Relaxed structures: TaVSi2As2

Biaxial strain was applied to TaVSi2As2 in the (110) plane. Positive strain is tensile. The atoms and the rest of the lattice relaxed, so that the only stress is the imposed one.

TaVSi2As2 (P4mm), relaxed in LDA (our DFT code):
{"group": "P4mm", "cell": {"a": 3.399, "c": 7.583}, "sites": [["As", "1a", 0, 0, 0.3688], ["As", "1b", 0.5, 0.5, 0.1437], ["Si", "2c", 0, 0.5, 0.7366], ["Ta", "1a", 0, 0, 0.0006], ["V", "1b", 0.5, 0.5, 0.4929]]}

TaVSi2As2 (P4mm), relaxed in HSE06 (our DFT code):
{"group": "P4mm", "cell": {"a": 3.436, "c": 7.603}, "sites": [["As", "1a", 0, 0, 0.3681], ["As", "1b", 0.5, 0.5, 0.1449], ["Si", "2c", 0, 0.5, 0.7363], ["Ta", "1a", 0, 0, 0.0015], ["V", "1b", 0.5, 0.5, 0.4921]]}

TaVSi2As2 (P4mm), +1.2% biaxial strain in the (110) plane, relaxed in r2SCAN (our DFT code):
{"group": "Cmm2", "cell": {"a": 4.853, "b": 4.932, "c": 7.761}, "sites": [["As", "2a", 0, 0, 0.6304], ["As", "2b", 0, 0.5, 0.8593], ["Si", "4c", 0.25, 0.25, 0.2625], ["Ta", "2a", 0, 0, 0.0004], ["V", "2b", 0, 0.5, 0.5058]]}

TaVSi2As2 (P4mm), +1.2% biaxial strain in the (110) plane, relaxed in PBEsol (VASP):
{"group": "Cmm2", "cell": {"a": 4.824, "b": 4.902, "c": 7.733}, "sites": [["As", "2a", 0, 0, 0.6315], ["As", "2b", 0, 0.5, 0.8569], ["Si", "4c", 0.25, 0.25, 0.263], ["Ta", "2a", 0, 0, 0.0003], ["V", "2b", 0, 0.5, 0.5062]]}

TaVSi2As2 (P4mm), +1.2% biaxial strain in the (110) plane, relaxed in LDA (our DFT code):
{"group": "Cmm2", "cell": {"a": 4.788, "b": 4.865, "c": 7.673}, "sites": [["As", "2a", 0, 0, 0.6311], ["As", "2b", 0, 0.5, 0.8571], ["Si", "4c", 0.25, 0.25, 0.2631], ["Ta", "2a", 0, 0, 0], ["V", "2b", 0, 0.5, 0.5063]]}

TaVSi2As2 (P4mm), +1.2% biaxial strain in the (110) plane, relaxed in HSE06 (our DFT code):
{"group": "Cmm2", "cell": {"a": 4.84, "b": 4.918, "c": 7.693}, "sites": [["As", "2a", 0, 0, 0.6319], ["As", "2b", 0, 0.5, 0.8557], ["Si", "4c", 0.25, 0.25, 0.2634], ["Ta", "2a", 0, 0, 0.999], ["V", "2b", 0, 0.5, 0.5074]]}

TaVSi2As2 (P4mm), +2.4% biaxial strain in the (110) plane, relaxed in r2SCAN (our DFT code):
{"group": "Cmm2", "cell": {"a": 4.834, "b": 4.99, "c": 7.853}, "sites": [["As", "2a", 0, 0, 0.6298], ["As", "2b", 0, 0.5, 0.8606], ["Si", "4c", 0.25, 0.25, 0.2622], ["Ta", "2a", 0, 0, 0.0014], ["V", "2b", 0, 0.5, 0.5047]]}

TaVSi2As2 (P4mm), +2.4% biaxial strain in the (110) plane, relaxed in PBEsol (VASP):
{"group": "Cmm2", "cell": {"a": 4.805, "b": 4.96, "c": 7.825}, "sites": [["As", "2a", 0, 0, 0.6313], ["As", "2b", 0, 0.5, 0.8578], ["Si", "4c", 0.25, 0.25, 0.2627], ["Ta", "2a", 0, 0, 0.0011], ["V", "2b", 0, 0.5, 0.5052]]}

TaVSi2As2 (P4mm), +2.4% biaxial strain in the (110) plane, relaxed in LDA (our DFT code):
{"group": "Cmm2", "cell": {"a": 4.769, "b": 4.923, "c": 7.764}, "sites": [["As", "2a", 0, 0, 0.6309], ["As", "2b", 0, 0.5, 0.858], ["Si", "4c", 0.25, 0.25, 0.2629], ["Ta", "2a", 0, 0, 0.0008], ["V", "2b", 0, 0.5, 0.5054]]}

TaVSi2As2 (P4mm), +2.4% biaxial strain in the (110) plane, relaxed in HSE06 (our DFT code):
{"group": "Cmm2", "cell": {"a": 4.821, "b": 4.976, "c": 7.784}, "sites": [["As", "2a", 0, 0, 0.6314], ["As", "2b", 0, 0.5, 0.8566], ["Si", "4c", 0.25, 0.25, 0.2632], ["Ta", "2a", 0, 0, 0.9998], ["V", "2b", 0, 0.5, 0.5067]]}

TaVSi2As2 (P4mm), +3.6% biaxial strain in the (110) plane, relaxed in r2SCAN (our DFT code):
{"group": "Cmm2", "cell": {"a": 4.816, "b": 5.049, "c": 7.945}, "sites": [["As", "2a", 0, 0, 0.6288], ["As", "2b", 0, 0.5, 0.8623], ["Si", "4c", 0.25, 0.25, 0.2619], ["Ta", "2a", 0, 0, 0.0026], ["V", "2b", 0, 0.5, 0.5034]]}

TaVSi2As2 (P4mm), +3.6% biaxial strain in the (110) plane, relaxed in PBEsol (VASP):
{"group": "Cmm2", "cell": {"a": 4.788, "b": 5.018, "c": 7.916}, "sites": [["As", "2a", 0, 0, 0.6308], ["As", "2b", 0, 0.5, 0.8591], ["Si", "4c", 0.25, 0.25, 0.2624], ["Ta", "2a", 0, 0, 0.0021], ["V", "2b", 0, 0.5, 0.5041]]}

TaVSi2As2 (P4mm), +3.6% biaxial strain in the (110) plane, relaxed in LDA (our DFT code):
{"group": "Cmm2", "cell": {"a": 4.752, "b": 4.981, "c": 7.855}, "sites": [["As", "2a", 0, 0, 0.6304], ["As", "2b", 0, 0.5, 0.8592], ["Si", "4c", 0.25, 0.25, 0.2626], ["Ta", "2a", 0, 0, 0.0018], ["V", "2b", 0, 0.5, 0.5043]]}

TaVSi2As2 (P4mm), +3.6% biaxial strain in the (110) plane, relaxed in HSE06 (our DFT code):
{"group": "Cmm2", "cell": {"a": 4.802, "b": 5.034, "c": 7.875}, "sites": [["As", "2a", 0, 0, 0.6298], ["As", "2b", 0, 0.5, 0.8588], ["Si", "4c", 0.25, 0.25, 0.2629], ["Ta", "2a", 0, 0, 0.0011], ["V", "2b", 0, 0.5, 0.5053]]}

TaVSi2As2 (P4mm), +3.6% biaxial strain in the (110) plane, other dimensions held, relaxed in r2SCAN (our DFT code):
{"group": "Cmm2", "cell": {"a": 4.874, "b": 5.049, "c": 7.945}, "sites": [["As", "2a", 0, 0, 0.6286], ["As", "2b", 0, 0.5, 0.8631], ["Si", "4c", 0.25, 0.25, 0.2617], ["Ta", "2a", 0, 0, 0.0024], ["V", "2b", 0, 0.5, 0.5034]]}

TaVSi2As2 (P4mm), +3.6% biaxial strain in the (110) plane, other dimensions held, relaxed in PBEsol (VASP):
{"group": "Cmm2", "cell": {"a": 4.844, "b": 5.018, "c": 7.916}, "sites": [["As", "2a", 0, 0, 0.6305], ["As", "2b", 0, 0.5, 0.8599], ["Si", "4c", 0.25, 0.25, 0.2622], ["Ta", "2a", 0, 0, 0.0019], ["V", "2b", 0, 0.5, 0.5041]]}

TaVSi2As2 (P4mm), +3.6% biaxial strain in the (110) plane, other dimensions held, relaxed in LDA (our DFT code):
{"group": "Cmm2", "cell": {"a": 4.808, "b": 4.981, "c": 7.855}, "sites": [["As", "2a", 0, 0, 0.6301], ["As", "2b", 0, 0.5, 0.86], ["Si", "4c", 0.25, 0.25, 0.2624], ["Ta", "2a", 0, 0, 0.0016], ["V", "2b", 0, 0.5, 0.5043]]}

TaVSi2As2 (P4mm), +3.6% biaxial strain in the (110) plane, other dimensions held, relaxed in HSE06 (our DFT code):
{"group": "Cmm2", "cell": {"a": 4.86, "b": 5.034, "c": 7.875}, "sites": [["As", "2a", 0, 0, 0.63], ["As", "2b", 0, 0.5, 0.8592], ["Si", "4c", 0.25, 0.25, 0.2627], ["Ta", "2a", 0, 0, 0.0007], ["V", "2b", 0, 0.5, 0.5054]]}
